Crystal record: Ag6Si2O7 (P21/c)

This crystal was derived from K6Si2O7 (P21/c) by replacing K by Ag.

PBE: plane-wave DFT (Quantum ESPRESSO), gave the structure
PBE0@PBE: hybrid DFT (GPAW), at the PBE geometry
MACE-MPA-0: machine-learned potential, relaxed for itself

Computing times, on virtual CPUs of a shared server
Method | k-points | One run
PBE (Quantum ESPRESSO) | 3×2×2 | 5.6 min on 16 CPUs
r2SCAN+D3(BJ) (VASP) | 3×2×2 | not given
PBE0@PBE (GPAW) | 2×1×1 | not given
MACE-MPA-0 | n/a | under 1 s on 1 CPU
One run is the wall time to compute the 30-atom cell from scratch, at fixed geometry with those k-points, plus any analysis of its bands, orbitals and charges, which differs between methods.

An atom moved by 1.2 Å as the cell relaxed, so its bonds may not be those that it was built with.

Method | Band gap (eV) | Formation energy (eV/atom) | Volume per atom (Å³) | Bulk modulus (GPa)
PBE | 0.82 | −1.111 | 16.14 | n/a
PBE0@PBE | 2.75 | n/a | n/a | n/a
MACE-MPA-0 | n/a | −1.242 | 16.24 | 35

In PBE the gap is indirect; the valence edge is mainly Ag d and O p.

At 0 K, MACE-MPA-0 finds no imaginary vibration in a supercell of 60 atoms.

data_Ag6Si2O7
_symmetry_space_group_name_H-M 'P21/c'
_symmetry_Int_Tables_number 14
_cell_length_a 5.862
_cell_length_b 8.743
_cell_length_c 10.928
_cell_angle_alpha 90
_cell_angle_beta 120.17
_cell_angle_gamma 90
loop_
_atom_site_label
_atom_site_fract_x
_atom_site_fract_y
_atom_site_fract_z
O1 0.5 0 0
O2 0.2598 0.3801 0.2408
O3 0.0024 0.9108 0.1119
O4 0.3783 0.2022 0.4726
Si1 0.2836 0.3718 0.3988
Ag1 0.0426 0.0495 0.3819
Ag2 0.0828 0.1632 0.1301
Ag3 0.6609 0.3338 0.192

Si has 4 O at 1.64 to 1.66 Å.